Relaxed structures: BaMoO4

In BaMoO4, one Mo atom in 8 was replaced by Li, Ga or Ru. All runs used one cell of 48 atoms, in which the atoms and the lattice relaxed.

Li substituting for Mo in BaMoO4 (I41/a), 1 in 8, spin-polarized, relaxed in r2SCAN:
{"group": "I-4", "cell": {"a": 7.942, "c": 25.706}, "sites": [["Ba", "4e", 0, 0, 0.2499], ["Ba", "4f", 0, 0.5, 0.5012], ["Ba", "8g", 0.2436, 0.2489, 0.3742], ["Li", "2a", 0, 0, 0], ["Mo", "2b", 0, 0, 0.5], ["Mo", "2c", 0, 0.5, 0.25], ["Mo", "2d", 0, 0.5, 0.75], ["Mo", "8g", 0.245, 0.7511, 0.8742], ["O", "8g", 0.0545, 0.3233, 0.2885], ["O", "8g", 0.0548, 0.8038, 0.0399], ["O", "8g", 0.0566, 0.3238, 0.7885], ["O", "8g", 0.0614, 0.8254, 0.5385], ["O", "8g", 0.067, 0.6921, 0.9112], ["O", "8g", 0.0713, 0.1922, 0.1642], ["O", "8g", 0.0759, 0.1914, 0.6637], ["O", "8g", 0.0844, 0.6905, 0.4149]]}

Li substituting for Mo in BaMoO4 (I41/a), 1 in 8, spin-polarized, relaxed in PBEsol:
{"group": "I-4", "cell": {"a": 7.884, "c": 25.339}, "sites": [["Ba", "4e", 0, 0, 0.2504], ["Ba", "4f", 0, 0.5, 0.5015], ["Ba", "8g", 0.2444, 0.2527, 0.3753], ["Li", "2a", 0, 0, 0], ["Mo", "2b", 0, 0, 0.5], ["Mo", "2c", 0, 0.5, 0.25], ["Mo", "2d", 0, 0.5, 0.75], ["Mo", "8g", 0.2442, 0.7506, 0.8744], ["O", "8g", 0.0461, 0.8007, 0.0388], ["O", "8g", 0.0533, 0.3215, 0.2892], ["O", "8g", 0.0562, 0.3219, 0.7891], ["O", "8g", 0.059, 0.8236, 0.5393], ["O", "8g", 0.0634, 0.6931, 0.9114], ["O", "8g", 0.0704, 0.193, 0.1649], ["O", "8g", 0.0727, 0.1927, 0.6637], ["O", "8g", 0.0833, 0.6909, 0.4157]]}

Li substituting for Mo in BaMoO4 (I41/a), 1 in 8, spin-polarized, relaxed in HSE06:
{"group": "I-4", "cell": {"a": 7.956, "c": 25.815}, "sites": [["Ba", "4e", 0, 0, 0.2498], ["Ba", "4f", 0, 0.5, 0.501], ["Ba", "8g", 0.2436, 0.2478, 0.3738], ["Li", "2a", 0, 0, 0], ["Mo", "2b", 0, 0, 0.5], ["Mo", "2c", 0, 0.5, 0.25], ["Mo", "2d", 0, 0.5, 0.75], ["Mo", "8g", 0.2452, 0.7512, 0.8742], ["O", "8g", 0.056, 0.3251, 0.2879], ["O", "8g", 0.0578, 0.3256, 0.7879], ["O", "8g", 0.0605, 0.8036, 0.0394], ["O", "8g", 0.0618, 0.827, 0.538], ["O", "8g", 0.0692, 0.6918, 0.9109], ["O", "8g", 0.073, 0.191, 0.1637], ["O", "8g", 0.0776, 0.1906, 0.6633], ["O", "8g", 0.0859, 0.6895, 0.4141]]}

Ga substituting for Mo in BaMoO4 (I41/a), 1 in 8, spin-polarized, relaxed in r2SCAN:
{"group": "I-4", "cell": {"a": 7.951, "c": 25.571}, "sites": [["Ba", "4e", 0, 0, 0.2503], ["Ba", "4f", 0, 0.5, 0.5021], ["Ba", "8g", 0.2459, 0.2518, 0.3748], ["Ga", "2a", 0, 0, 0], ["Mo", "2b", 0, 0, 0.5], ["Mo", "2c", 0, 0.5, 0.25], ["Mo", "2d", 0, 0.5, 0.75], ["Mo", "8g", 0.2475, 0.7513, 0.8742], ["O", "8g", 0.0539, 0.3233, 0.2887], ["O", "8g", 0.0565, 0.3238, 0.7887], ["O", "8g", 0.0582, 0.825, 0.5389], ["O", "8g", 0.0634, 0.8112, 0.0365], ["O", "8g", 0.0691, 0.6964, 0.9119], ["O", "8g", 0.0723, 0.1946, 0.1648], ["O", "8g", 0.0741, 0.1928, 0.6635], ["O", "8g", 0.0804, 0.6907, 0.4144]]}

Ga substituting for Mo in BaMoO4 (I41/a), 1 in 8, spin-polarized, relaxed in PBEsol:
{"group": "I-4", "cell": {"a": 7.888, "c": 25.325}, "sites": [["Ba", "4e", 0, 0, 0.2504], ["Ba", "4f", 0, 0.5, 0.5018], ["Ba", "8g", 0.2464, 0.7467, 0.1248], ["Ga", "2a", 0, 0, 0], ["Mo", "2b", 0, 0, 0.5], ["Mo", "2c", 0, 0.5, 0.25], ["Mo", "2d", 0, 0.5, 0.75], ["Mo", "8g", 0.2471, 0.7508, 0.8742], ["O", "8g", 0.0528, 0.3213, 0.2892], ["O", "8g", 0.0555, 0.3217, 0.7891], ["O", "8g", 0.0578, 0.8231, 0.5393], ["O", "8g", 0.0581, 0.809, 0.0378], ["O", "8g", 0.0666, 0.6961, 0.9121], ["O", "8g", 0.071, 0.1953, 0.1653], ["O", "8g", 0.0715, 0.1939, 0.6638], ["O", "8g", 0.0785, 0.6924, 0.4149]]}

Ga substituting for Mo in BaMoO4 (I41/a), 1 in 8, spin-polarized, relaxed in HSE06:
{"group": "I-4", "cell": {"a": 7.965, "c": 25.68}, "sites": [["Ba", "4e", 0, 0, 0.2501], ["Ba", "4f", 0, 0.5, 0.5022], ["Ba", "8g", 0.2459, 0.2504, 0.3746], ["Ga", "2a", 0, 0, 0], ["Mo", "2b", 0, 0, 0.5], ["Mo", "2c", 0, 0.5, 0.25], ["Mo", "2d", 0, 0.5, 0.75], ["Mo", "8g", 0.2478, 0.7514, 0.8741], ["O", "8g", 0.0554, 0.3252, 0.2882], ["O", "8g", 0.0575, 0.3257, 0.7881], ["O", "8g", 0.0589, 0.8267, 0.5384], ["O", "8g", 0.0675, 0.8112, 0.0355], ["O", "8g", 0.0715, 0.6955, 0.9114], ["O", "8g", 0.0735, 0.1932, 0.1641], ["O", "8g", 0.0762, 0.1917, 0.6633], ["O", "8g", 0.0818, 0.6898, 0.4136]]}

Ru substituting for Mo in BaMoO4 (I41/a), 1 in 8, spin-polarized, relaxed in r2SCAN:
{"group": "I-4", "cell": {"a": 7.935, "c": 25.545}, "sites": [["Ba", "4e", 0, 0, 0.25], ["Ba", "4f", 0, 0.5, 0.5005], ["Ba", "8g", 0.2497, 0.2502, 0.875], ["Mo", "2b", 0, 0, 0.5], ["Mo", "2c", 0, 0.5, 0.25], ["Mo", "2d", 0, 0.5, 0.75], ["Mo", "8g", 0.2497, 0.75, 0.375], ["O", "8g", 0.0554, 0.8229, 0.0386], ["O", "8g", 0.0562, 0.3235, 0.7887], ["O", "8g", 0.0563, 0.8236, 0.5388], ["O", "8g", 0.0563, 0.3235, 0.2887], ["O", "8g", 0.0733, 0.6927, 0.9133], ["O", "8g", 0.0733, 0.1942, 0.1637], ["O", "8g", 0.0735, 0.6936, 0.4139], ["O", "8g", 0.0736, 0.1931, 0.6638], ["Ru", "2a", 0, 0, 0]]}

Ru substituting for Mo in BaMoO4 (I41/a), 1 in 8, spin-polarized, relaxed in PBEsol:
{"group": "I-4", "cell": {"a": 7.877, "c": 25.301}, "sites": [["Ba", "4e", 0, 0, 0.25], ["Ba", "4f", 0, 0.5, 0.5006], ["Ba", "8g", 0.2497, 0.2501, 0.875], ["Mo", "2b", 0, 0, 0.5], ["Mo", "2c", 0, 0.5, 0.25], ["Mo", "2d", 0, 0.5, 0.75], ["Mo", "8g", 0.2497, 0.75, 0.375], ["O", "8g", 0.0542, 0.8209, 0.039], ["O", "8g", 0.0554, 0.3216, 0.2891], ["O", "8g", 0.0554, 0.3216, 0.7891], ["O", "8g", 0.0554, 0.8216, 0.5391], ["O", "8g", 0.0713, 0.6934, 0.9136], ["O", "8g", 0.0715, 0.1951, 0.1641], ["O", "8g", 0.0716, 0.194, 0.6641], ["O", "8g", 0.0717, 0.6946, 0.4143], ["Ru", "2a", 0, 0, 0]]}

Ru substituting for Mo in BaMoO4 (I41/a), 1 in 8, spin-polarized, relaxed in HSE06:
{"group": "I-4", "cell": {"a": 7.943, "c": 25.649}, "sites": [["Ba", "4e", 0, 0, 0.25], ["Ba", "4f", 0, 0.5, 0.5005], ["Ba", "8g", 0.2495, 0.2503, 0.8749], ["Mo", "2b", 0, 0, 0.5], ["Mo", "2c", 0, 0.5, 0.25], ["Mo", "2d", 0, 0.5, 0.75], ["Mo", "8g", 0.2497, 0.75, 0.375], ["O", "8g", 0.0567, 0.8249, 0.038], ["O", "8g", 0.0576, 0.3253, 0.7882], ["O", "8g", 0.0578, 0.8254, 0.5382], ["O", "8g", 0.0578, 0.3254, 0.2882], ["O", "8g", 0.0752, 0.1927, 0.1632], ["O", "8g", 0.0752, 0.6912, 0.9127], ["O", "8g", 0.0753, 0.6923, 0.4133], ["O", "8g", 0.0755, 0.1917, 0.6633], ["Ru", "2a", 0, 0, 0]]}
